Ag2ZnSnS2Te2 (Fmm2)

The starting structure is a calculated one from the Open Quantum Materials Database.

The geometry is from r2SCAN (our DFT code, 500 eV cutoff) under symmetry constraints. Values from the hybrid HSE06 (our DFT code), PBEsol (our DFT code) and the machine-learned potential PET-OMAD-S follow a separate relaxation.

Computing times, on virtual CPUs of a shared AMD EPYC server
Method | k-points | One run
r2SCAN (our DFT code) | 7×7×7 | 2.9 min on 1 CPU
PBEsol (our DFT code) | 7×7×7 | 1.9 min on 1 CPU
r2SCAN+SOC (our DFT code) | 7×7×7 | 2.9 min on 2 CPUs
TASK (VASP) | 7×7×7 | not given
r2SCAN0+SOC (our DFT code) | 3×3×3 | 2.8 min on 8 CPUs
HSE06 (our DFT code) | 7×7×7 | 85 s on 12 CPUs
PET-OMAD-S | n/a | under 1 s on 1 CPU
One run is the wall time to compute the 8-atom cell from scratch, at fixed geometry with those k-points, plus any analysis of its bands, orbitals and charges, which differs between methods. Semilocal runs correct the energies, forces and stresses of r2SCAN0+SOC (our DFT code) for a coarse k-mesh, and a single run's time leaves them out.

Spin-orbit coupling is left out of the properties listed below, though the crystal holds Te. The formation energy's elemental references include the S8 molecule.

The crystal is orthorhombic, Fmm2 (No. 42), with a = 8.097 Å, b = 8.618 Å, c = 12.504 Å. Its sites are S 8d (0.249, 0, 0.1077); Zn 4a (0, 0, 0.2102); Ag 8b (1/4, 1/4, 0.0014); Sn 4a (0, 0, 0.7234); Te 8c (0, 0.236, 0.3466). Zn has 2 S at 2.39 and 2 Te at 2.65 Å; Ag has 2 S at 2.53 and 2 Te at 2.80 Å; Sn has 2 S at 2.49 and 2 Te at 2.75 Å.

Property | Method and value
Band gap (eV) | r2SCAN gives 0.00, HSE06 gives 0.23, PBEsol gives 0.00
Formation energy (eV/atom) | r2SCAN gives −0.336, HSE06 gives −0.362, PBEsol gives −0.233, PET-OMAD-S gives −0.233
Volume per atom (Å³) | r2SCAN gives 27.27, HSE06 gives 27.54, PBEsol gives 26.40, PET-OMAD-S gives 26.44
Bulk modulus (GPa) | PET-OMAD-S gives 52
Highest TO phonon at Γ (cm⁻¹) | r2SCAN gives 288, PBEsol gives 278, PET-OMAD-S gives 285

It has no band gap in r2SCAN.

At 0 K, r2SCAN finds no imaginary vibration at the zone centre.